Relaxed structures: Ta2WCN2

In Ta2WCN2, every W atom was replaced by Cr, Nb or Mo. Each began in the structure of Ta2WCN2, and the atoms and the lattice relaxed within its symmetry.

Ta2WCN2 (P-6m2), relaxed in PBEsol (VASP):
{"group": "P-6m2", "cell": {"a": 2.928, "c": 8.602}, "sites": [["C", "1e", "2/3", "1/3", 0], ["N", "2i", "2/3", "1/3", 0.3435], ["Ta", "2g", 0, 0, 0.1655], ["W", "1b", 0, 0, 0.5]]}

Ta2WCN2 (P-6m2), relaxed in r2SCAN (VASP):
{"group": "P-6m2", "cell": {"a": 2.939, "c": 8.665}, "sites": [["C", "1e", "2/3", "1/3", 0], ["N", "2i", "2/3", "1/3", 0.3461], ["Ta", "2g", 0, 0, 0.1648], ["W", "1b", 0, 0, 0.5]]}

Ta2MoCN2 (P-6m2), relaxed in r2SCAN (VASP):
{"group": "P-6m2", "cell": {"a": 2.946, "c": 8.602}, "sites": [["C", "1e", "2/3", "1/3", 0], ["Mo", "1b", 0, 0, 0.5], ["N", "2i", "2/3", "1/3", 0.3426], ["Ta", "2g", 0, 0, 0.1658]]}

Ta2CrCN2 (P-6m2), held on the lattice of Ta2WCN2, relaxed in PBEsol (VASP) (doubtful):
{"group": "P-6m2", "cell": {"a": 2.928, "c": 8.602}, "sites": [["C", "1e", "2/3", "1/3", 0], ["Cr", "1b", 0, 0, 0.5], ["N", "2i", "2/3", "1/3", 0.3509], ["Ta", "2g", 0, 0, 0.1722]]}
